Relaxed structures: HfZrO4

Biaxial strain was applied to HfZrO4 in the (001) plane. Positive strain is tensile. Indices refer to the conventional cell of the ordered crystal (Pc). The atoms and the rest of the lattice relaxed, so that the only stress is the imposed one.

HfZrO4 (Pc), -0.8% biaxial strain in the (001) plane, relaxed in PBE (VASP):
{"group": "Pc", "cell": {"a": 5.062, "b": 5.035, "c": 5.323, "beta": 90.16}, "sites": [["Hf", "2a", 0.7415, 0.2678, 0.9655], ["O", "2a", 0.382, 0.0723, 0.8706], ["O", "2a", 0.4931, 0.4617, 0.2281], ["O", "2a", 0.879, 0.0663, 0.637], ["O", "2a", 0.9891, 0.4618, 0.2684], ["Zr", "2a", 0.2412, 0.2662, 0.5304]]}

HfZrO4 (Pc), -1.6% biaxial strain in the (001) plane, relaxed in PBE (VASP):
{"group": "Pc", "cell": {"a": 5.021, "b": 4.994, "c": 5.351, "beta": 90.13}, "sites": [["Hf", "2a", 0.7431, 0.2686, 0.9648], ["O", "2a", 0.378, 0.0755, 0.8727], ["O", "2a", 0.4953, 0.4591, 0.2297], ["O", "2a", 0.8751, 0.0695, 0.6346], ["O", "2a", 0.9915, 0.4593, 0.267], ["Zr", "2a", 0.243, 0.2673, 0.5312]]}

HfZrO4 (Pc), -2.4% biaxial strain in the (001) plane, relaxed in r2SCAN (VASP):
{"group": "Pc", "cell": {"a": 4.946, "b": 4.923, "c": 5.34, "beta": 90.09}, "sites": [["Hf", "2a", 0.7464, 0.27, 0.9639], ["O", "2a", 0.3699, 0.0835, 0.8776], ["O", "2a", 0.5005, 0.454, 0.2343], ["O", "2a", 0.8665, 0.0755, 0.63], ["O", "2a", 0.9958, 0.4554, 0.2624], ["Zr", "2a", 0.2469, 0.269, 0.5319]]}

HfZrO4 (Pc), -2.4% biaxial strain in the (001) plane, relaxed in PBE (VASP):
{"group": "Pc", "cell": {"a": 4.98, "b": 4.953, "c": 5.381, "beta": 90.09}, "sites": [["Hf", "2a", 0.745, 0.2694, 0.964], ["O", "2a", 0.3733, 0.0793, 0.875], ["O", "2a", 0.498, 0.4562, 0.2315], ["O", "2a", 0.8705, 0.0731, 0.6318], ["O", "2a", 0.9942, 0.4567, 0.2655], ["Zr", "2a", 0.2452, 0.2685, 0.5322]]}

HfZrO4 (Pc), -2.4% biaxial strain in the (001) plane, other dimensions held, relaxed in r2SCAN (VASP):
{"group": "Pc", "cell": {"a": 4.946, "b": 4.923, "c": 5.254, "beta": 90.2}, "sites": [["Hf", "2a", 0.7478, 0.2705, 0.9645], ["O", "2a", 0.3681, 0.0862, 0.8799], ["O", "2a", 0.501, 0.4526, 0.2377], ["O", "2a", 0.8647, 0.0781, 0.6277], ["O", "2a", 0.9963, 0.454, 0.2588], ["Zr", "2a", 0.2481, 0.2689, 0.5314]]}

HfZrO4 (Pc), -2.4% biaxial strain in the (001) plane, other dimensions held, relaxed in PBE (VASP):
{"group": "Pc", "cell": {"a": 4.98, "b": 4.953, "c": 5.292, "beta": 90.22}, "sites": [["Hf", "2a", 0.7465, 0.27, 0.9645], ["O", "2a", 0.3714, 0.0822, 0.8772], ["O", "2a", 0.4983, 0.4542, 0.2357], ["O", "2a", 0.8686, 0.076, 0.6297], ["O", "2a", 0.9946, 0.4549, 0.2612], ["Zr", "2a", 0.2466, 0.2685, 0.5317]]}
